Relaxed structures: Sc3Ru2In3

One point defect at a time was put into Sc3Ru2In3: Ru-on-Sc antisite; Sc-on-In antisite; In interstitial. The perfect cell has 24 atoms. Its lattice was held, and the atoms relaxed.

Sc3Ru2In3 (P31m), relaxed in r2SCAN:
{"group": "P31m", "cell": {"a": 7.415, "c": 3.314}, "sites": [["In", "3c", 0, 0.7599, 0.4999], ["Ru", "2b", "1/3", "2/3", 0.5], ["Sc", "3c", 0, 0.4195, 0.0001]]}

Sc3Ru2In3 (P31m), relaxed in PBEsol:
{"group": "P31m", "cell": {"a": 7.352, "c": 3.283}, "sites": [["In", "3c", 0, 0.7601, 0.4999], ["Ru", "2b", "1/3", "2/3", 0.5], ["Sc", "3c", 0, 0.4192, 0.0001]]}

A neutral Ru-on-Sc antisite in Sc3Ru2In3 (P31m), 24-atom cell, relaxed in r2SCAN:
24
Lattice="3.7075 -6.4216 -3.3137 -7.415 0 -3.3137 3.7075 6.4216 -3.3137" pbc="T T T"
In -0.962 1.667 -8.53
In -0.839 -1.545 -8.327
In 1.757 -0.045 -8.327
Sc -2.945 0.063 -6.651
Sc 1.418 2.582 -6.651
Sc -2.121 3.673 -6.687
Sc -2.041 -3.717 -6.624
Sc 1.539 -2.666 -6.557
Sc 4.239 -0.091 -6.624
Ru -3.691 -2.121 -5.026
Ru -3.713 2.091 -4.978
Ru 3.682 2.136 -5.026
Ru 0.046 4.261 -4.978
In 2.778 -4.811 -4.881
Ru -0.016 -4.277 -4.863
Ru 3.712 -2.125 -4.863
In -0.898 1.555 -4.854
In -0.854 -1.57 -4.842
In 1.787 -0.046 -4.842
Ru 1.443 -2.499 -3.324
Sc -3.124 0.011 -3.302
Sc 1.553 2.711 -3.302
In -0.846 -1.595 -1.759
In 1.804 -0.065 -1.759

A neutral Ru-on-Sc antisite in Sc3Ru2In3 (P31m), 24-atom cell, relaxed in PBEsol:
24
Lattice="3.6761 -6.3673 -3.2828 -7.3523 0 -3.2828 3.6761 6.3673 -3.2828" pbc="T T T"
In -0.945 1.636 -8.428
In -0.837 -1.528 -8.25
In 1.742 -0.039 -8.25
Sc -2.022 -3.69 -6.56
Sc 4.206 -0.094 -6.56
Sc -2.926 0.056 -6.586
Sc 1.414 2.562 -6.586
Sc -2.108 3.652 -6.629
Sc 1.524 -2.64 -6.494
Ru -3.662 -2.105 -4.991
Ru 3.654 2.119 -4.991
Ru -3.675 2.083 -4.936
Ru 0.034 4.224 -4.936
In 2.758 -4.776 -4.837
Ru -0.01 -4.244 -4.812
Ru 3.68 -2.114 -4.812
In -0.849 -1.554 -4.802
In 1.77 -0.042 -4.802
In -0.889 1.54 -4.823
Ru 1.435 -2.486 -3.284
Sc -3.099 0.009 -3.275
Sc 1.542 2.688 -3.275
In -0.844 -1.571 -1.734
In 1.783 -0.054 -1.734

A neutral Sc-on-In antisite in Sc3Ru2In3 (P31m), 24-atom cell, relaxed in r2SCAN:
24
Lattice="3.7075 -6.4216 -3.3137 -7.415 0 -3.3137 3.7075 6.4216 -3.3137" pbc="T T T"
In -0.941 -1.534 -8.267
In 1.799 0.048 -8.267
Sc -0.882 1.528 -8.263
Sc -2.056 -3.731 -6.638
Sc 1.53 -2.65 -6.649
Sc -3.212 -0.124 -6.634
Sc 4.259 -0.085 -6.638
Sc 1.714 2.72 -6.634
Sc -2.239 3.879 -6.568
Ru 0.091 -4.247 -4.986
Ru -3.843 -2.401 -4.96
Ru 3.633 -2.203 -4.986
In -0.958 -1.498 -5.022
In 1.776 0.081 -5.022
In -0.892 1.545 -5.02
Ru -3.627 2.113 -4.977
Ru 4.001 2.128 -4.96
Ru -0.016 4.198 -4.977
In 2.803 -4.855 -4.914
Sc 1.46 -2.529 -3.355
Sc -3.143 -0.076 -3.296
Sc 1.637 2.684 -3.296
In -0.925 -1.476 -1.625
In 1.741 0.063 -1.625

A neutral Sc-on-In antisite in Sc3Ru2In3 (P31m), 24-atom cell, relaxed in PBEsol:
24
Lattice="3.6761 -6.3673 -3.2828 -7.3523 0 -3.2828 3.6761 6.3673 -3.2828" pbc="T T T"
In -0.921 -1.518 -8.191
In 1.775 0.038 -8.191
Sc -0.88 1.524 -8.189
Sc -2.051 -3.701 -6.579
Sc 1.525 -2.641 -6.585
Sc -3.172 -0.114 -6.565
Sc 4.23 -0.074 -6.579
Sc 1.685 2.69 -6.565
Sc -2.213 3.833 -6.512
In -0.938 -1.49 -4.969
In 1.76 0.067 -4.969
In -0.884 1.532 -4.975
In 2.78 -4.816 -4.869
Ru 0.07 -4.22 -4.936
Ru -3.792 -2.354 -4.914
Ru 3.62 -2.171 -4.936
Ru -3.616 2.098 -4.933
Ru 3.934 2.108 -4.914
Ru -0.009 4.181 -4.933
Sc 1.456 -2.522 -3.323
Sc -3.108 -0.059 -3.267
Sc 1.605 2.662 -3.267
In -0.908 -1.472 -1.613
In 1.729 0.05 -1.613

A neutral In interstitial in Sc3Ru2In3 (P31m), 24-atom cell, relaxed in r2SCAN:
{"group": "R3m", "cell": {"a": 12.843, "c": 9.941}, "sites": [["In", "3a", 0, 0, 0.0083], ["In", "9b", 0.1617, 0.0808, 0.4989], ["In", "9b", 0.1702, 0.0851, 0.8068], ["In", "9b", 0.1813, 0.0907, 0.1933], ["Ru", "18c", 0.0004, 0.3322, 0.4996], ["Sc", "9b", 0.0504, 0.5252, 0.3297], ["Sc", "9b", 0.0574, 0.5287, 0.9987], ["Sc", "9b", 0.0679, 0.534, 0.6707]]}

A neutral In interstitial in Sc3Ru2In3 (P31m), 24-atom cell, relaxed in PBEsol:
{"group": "R3m", "cell": {"a": 12.735, "c": 9.848}, "sites": [["In", "3a", 0, 0, 0.0074], ["In", "9b", 0.1614, 0.0807, 0.4993], ["In", "9b", 0.1701, 0.0851, 0.8057], ["In", "9b", 0.1802, 0.0901, 0.1943], ["Ru", "18c", 0.0003, 0.3322, 0.4995], ["Sc", "9b", 0.0495, 0.5248, 0.3297], ["Sc", "9b", 0.0578, 0.5289, 0.9988], ["Sc", "9b", 0.068, 0.534, 0.6707]]}
